Relaxed structures: SrMn2F6

Films of SrMn2F6 with (10-11) faces were cut to different thicknesses. Each has the bulk's composition, and bare surfaces. Indices refer to the conventional cell of the ordered crystal (P-31m). The in-plane lattice was held at the bulk's, and all atoms relaxed.

The (10-11) surface of SrMn2F6 (P-31m), 3.5 Å film, spin-polarized, relaxed in HSE06:
9
Lattice="7.5978 -0.0059 0 -2.034 5.1799 0 0 0 15.551" pbc="T T F"
F 6.765 1.163 6.541
F 1.887 2.788 6.865
Mn -0.064 2.838 7.407
F -0.222 4.847 7.651
Sr 3.537 1.389 7.775
F 5.261 3.111 7.9
Mn 5.104 5.119 8.144
F 3.153 5.169 8.686
F 0.308 1.614 9.01

The (10-11) surface of SrMn2F6 (P-31m), 3.5 Å film, spin-polarized, relaxed in PBEsol:
9
Lattice="7.5404 0 0 -2.0146 5.1305 0 0 0 15.551" pbc="T T F"
F 6.686 1.162 6.561
F 1.873 2.769 6.857
Mn -0.059 2.811 7.396
F -0.202 4.797 7.641
Sr 3.511 1.379 7.775
F 5.21 3.091 7.91
Mn 5.067 5.077 8.155
F 3.135 5.119 8.694
F 0.336 1.595 8.989

The (10-11) surface of SrMn2F6 (P-31m), 3.5 Å film, spin-polarized, relaxed in r2SCAN:
9
Lattice="7.5603 -0.0036 0 -2.0224 5.1504 0 0 0 15.551" pbc="T T F"
F 6.709 1.145 6.55
F 1.865 2.799 6.867
Mn -0.083 2.824 7.395
F -0.242 4.833 7.645
Sr 3.52 1.382 7.775
F 5.259 3.082 7.906
Mn 5.1 5.091 8.156
F 3.152 5.116 8.684
F 0.331 1.619 9.001

The (10-11) surface of SrMn2F6 (P-31m), 7.0 Å film, spin-polarized, relaxed in HSE06:
18
Lattice="7.5978 -0.0059 0 -2.034 5.1799 0 0 0 19.0504" pbc="T T F"
F 6.805 0.995 6.61
F 1.771 2.713 6.829
Mn -0.187 2.834 7.226
F 5.266 3.14 7.436
Sr 3.542 1.448 7.774
F -0.216 4.85 7.772
Mn 5.242 5.062 8.261
F 3.153 5.12 8.847
F -0.071 1.883 9.105
F 3.084 2.289 9.946
F 5.424 4.226 10.203
Mn 3.334 4.284 10.79
Sr -0.529 2.724 11.276
F 1.194 4.502 11.279
F 5.344 1.026 11.614
Mn 3.199 1.338 11.825
F 1.242 1.459 12.221
F 3.805 3.172 12.441

The (10-11) surface of SrMn2F6 (P-31m), 7.0 Å film, spin-polarized, relaxed in PBEsol:
18
Lattice="7.5404 0 0 -2.0146 5.1305 0 0 0 19.0504" pbc="T T F"
F 6.709 0.99 6.646
F 1.743 2.684 6.854
Mn -0.189 2.802 7.252
F 5.219 3.117 7.449
Sr 3.518 1.429 7.78
F -0.212 4.808 7.78
Mn 5.205 5.019 8.274
F 3.117 5.061 8.853
F -0.068 1.87 9.12
F 3.061 2.266 9.93
F 5.402 4.205 10.197
Mn 3.314 4.248 10.776
Sr -0.525 2.708 11.27
F 1.191 4.459 11.27
F 5.314 1.019 11.601
Mn 3.182 1.334 11.798
F 1.25 1.453 12.197
F 3.825 3.147 12.404

The (10-11) surface of SrMn2F6 (P-31m), 7.0 Å film, spin-polarized, relaxed in r2SCAN:
18
Lattice="7.5603 -0.0036 0 -2.0224 5.1504 0 0 0 19.0504" pbc="T T F"
F 6.669 1.04 6.666
F 1.743 2.718 6.868
Mn -0.2 2.86 7.27
F 5.239 3.193 7.438
Sr 3.58 1.44 7.72
F -0.218 4.879 7.783
Mn 5.224 5.088 8.294
F 3.127 5.073 8.849
F -0.105 1.915 9.142
F 3.104 2.235 9.909
F 5.41 4.224 10.201
Mn 3.313 4.209 10.757
Sr -0.581 2.71 11.33
F 1.195 4.422 11.267
F 5.32 0.953 11.613
Mn 3.199 1.29 11.781
F 1.256 1.432 12.182
F 3.89 3.106 12.384

The (10-11) surface of SrMn2F6 (P-31m), 10.5 Å film, spin-polarized, relaxed in HSE06:
27
Lattice="7.5978 -0.0059 0 -2.034 5.1799 0 0 0 22.5499" pbc="T T F"
F 6.886 0.986 6.553
F 1.797 2.734 6.835
Mn -0.165 2.82 7.215
F 5.286 3.105 7.445
Sr 3.522 1.451 7.799
F -0.206 4.837 7.758
Mn 5.269 5.053 8.214
F 3.173 5.102 8.735
F -0.038 1.846 9.082
F 3.09 2.264 10.011
F 5.363 4.197 10.19
Mn 3.293 4.29 10.667
F 1.19 4.526 10.994
Sr -0.524 2.784 11.275
F 5.359 1.035 11.556
Mn 3.256 1.271 11.883
F 1.187 1.364 12.36
F 3.46 3.297 12.539
F -1.01 3.721 13.468
F 3.377 0.459 13.815
Mn 1.28 0.508 14.335
F 6.755 0.724 14.792
Sr 3.027 4.11 14.751
F 1.263 2.456 15.105
Mn -0.883 2.747 15.335
F 4.753 2.827 15.715
F -0.337 4.575 15.997

The (10-11) surface of SrMn2F6 (P-31m), 10.5 Å film, spin-polarized, relaxed in PBEsol:
27
Lattice="7.5404 0 0 -2.0146 5.1305 0 0 0 22.5499" pbc="T T F"
F 6.809 0.983 6.594
F 1.773 2.72 6.87
Mn -0.164 2.79 7.253
F 5.241 3.075 7.48
Sr 3.487 1.441 7.832
F -0.203 4.794 7.783
Mn 5.23 5.007 8.237
F 3.139 5.05 8.75
F -0.023 1.825 9.105
F 3.058 2.243 10.02
F 5.33 4.167 10.201
Mn 3.274 4.256 10.67
F 1.181 4.483 10.989
Sr -0.518 2.757 11.275
F 5.324 1.032 11.561
Mn 3.23 1.258 11.88
F 1.175 1.347 12.349
F 3.447 3.272 12.529
F -1.013 3.69 13.445
F 3.365 0.465 13.8
Mn 1.274 0.508 14.313
Sr 3.018 4.074 14.718
F 6.707 0.72 14.766
F 1.263 2.44 15.07
Mn -0.872 2.725 15.297
F 4.731 2.794 15.68
F -0.304 4.532 15.956

The (10-11) surface of SrMn2F6 (P-31m), 10.5 Å film, spin-polarized, relaxed in r2SCAN:
27
Lattice="7.5603 -0.0036 0 -2.0224 5.1504 0 0 0 22.5499" pbc="T T F"
F 6.819 0.985 6.58
F 1.779 2.75 6.858
Mn -0.174 2.811 7.232
F 5.263 3.094 7.476
Sr 3.508 1.439 7.802
F -0.212 4.821 7.788
Mn 5.244 5.035 8.241
F 3.155 5.071 8.75
F -0.022 1.842 9.09
F 3.074 2.253 10.01
F 5.341 4.19 10.207
Mn 3.279 4.266 10.675
F 1.184 4.502 10.982
Sr -0.521 2.768 11.275
F 5.335 1.03 11.568
Mn 3.24 1.266 11.874
F 1.177 1.342 12.343
F 3.445 3.279 12.54
F -1.019 3.694 13.46
F 3.364 0.461 13.8
Mn 1.275 0.497 14.309
Sr 3.011 4.093 14.748
F 6.731 0.711 14.762
F 1.255 2.438 15.074
Mn -0.868 2.725 15.318
F 4.74 2.782 15.692
F -0.301 4.547 15.97

The (10-11) surface of SrMn2F6 (P-31m), 14.0 Å film, spin-polarized, relaxed in HSE06:
36
Lattice="7.5978 -0.0059 0 -2.034 5.1799 0 0 0 26.0494" pbc="T T F"
F 6.88 1.007 6.555
F 1.804 2.742 6.824
Mn -0.156 2.839 7.215
F 5.296 3.131 7.43
F -0.196 4.859 7.747
Sr 3.547 1.46 7.763
Mn 5.278 5.073 8.213
F 3.178 5.105 8.727
F -0.045 1.867 9.082
F 3.118 2.261 9.974
F 5.371 4.206 10.184
Mn 3.297 4.278 10.654
F 1.197 4.509 10.997
Sr -0.539 2.788 11.279
F 5.364 1.028 11.532
Mn 3.279 1.273 11.847
F 1.198 1.343 12.257
F 3.484 3.278 12.521
F -0.996 3.678 13.528
F 3.324 0.433 13.792
Mn 1.243 0.503 14.202
F 6.756 0.742 14.518
Sr 3.028 4.168 14.771
F 1.292 2.447 15.053
Mn -0.808 2.678 15.395
F 4.716 2.743 15.866
F -0.63 4.694 16.075
F 2.534 5.089 16.967
F -0.689 1.85 17.323
Mn 4.808 1.877 17.836
Sr 0.975 0.316 18.286
F 2.685 2.097 18.302
F 4.79 3.819 18.62
Mn 2.644 4.117 18.835
F 0.685 4.214 19.226
F 5.24 0.763 19.495

The (10-11) surface of SrMn2F6 (P-31m), 14.0 Å film, spin-polarized, relaxed in PBEsol:
36
Lattice="7.5404 0 0 -2.0146 5.1305 0 0 0 26.0494" pbc="T T F"
F 6.801 1.012 6.612
F 1.782 2.737 6.876
Mn -0.153 2.817 7.27
F 5.252 3.111 7.479
Sr 3.517 1.455 7.806
F -0.193 4.825 7.788
Mn 5.24 5.036 8.252
F 3.146 5.059 8.756
F -0.032 1.854 9.122
F 3.089 2.245 9.995
F 5.338 4.186 10.21
Mn 3.277 4.248 10.671
F 1.188 4.47 11.006
Sr -0.536 2.77 11.296
F 5.328 1.029 11.552
Mn 3.254 1.265 11.857
F 1.186 1.331 12.258
F 3.471 3.255 12.524
F -0.996 3.639 13.525
F 3.304 0.432 13.791
Mn 1.236 0.498 14.193
F 6.702 0.734 14.498
Sr 3.011 4.123 14.753
F 1.288 2.423 15.043
Mn -0.802 2.646 15.379
F 4.678 2.708 15.839
F -0.613 4.649 16.055
F 2.507 5.039 16.927
F -0.671 1.834 17.293
Mn 4.775 1.857 17.797
Sr 0.973 0.308 18.244
F 2.668 2.068 18.262
F 4.763 3.782 18.57
Mn 2.628 4.076 18.78
F 0.694 4.157 19.174
F 5.229 0.751 19.438

The (10-11) surface of SrMn2F6 (P-31m), 14.0 Å film, spin-polarized, relaxed in r2SCAN:
36
Lattice="7.5603 -0.0036 0 -2.0224 5.1504 0 0 0 26.0494" pbc="T T F"
F 6.806 1.009 6.596
F 1.785 2.754 6.859
Mn -0.164 2.832 7.249
F 5.274 3.127 7.466
Sr 3.544 1.444 7.76
F -0.201 4.847 7.785
Mn 5.256 5.059 8.253
F 3.159 5.066 8.745
F -0.04 1.866 9.109
F 3.109 2.233 9.973
F 5.349 4.198 10.208
Mn 3.278 4.239 10.66
F 1.188 4.467 11.001
Sr -0.552 2.768 11.305
F 5.338 1.001 11.556
Mn 3.259 1.252 11.842
F 1.19 1.329 12.256
F 3.49 3.246 12.514
F -1.012 3.671 13.535
F 3.31 0.438 13.793
Mn 1.242 0.515 14.207
F 6.723 0.762 14.493
Sr 3.031 4.15 14.744
F 1.29 2.451 15.049
Mn -0.8 2.679 15.39
F 4.69 2.717 15.841
F -0.631 4.685 16.076
F 2.518 5.052 16.94
F -0.681 1.852 17.304
Mn 4.783 1.855 17.796
Sr 0.957 0.323 18.289
F 2.679 2.071 18.265
F 4.764 3.787 18.583
Mn 2.642 4.086 18.8
F 0.693 4.163 19.19
F 5.255 0.755 19.453
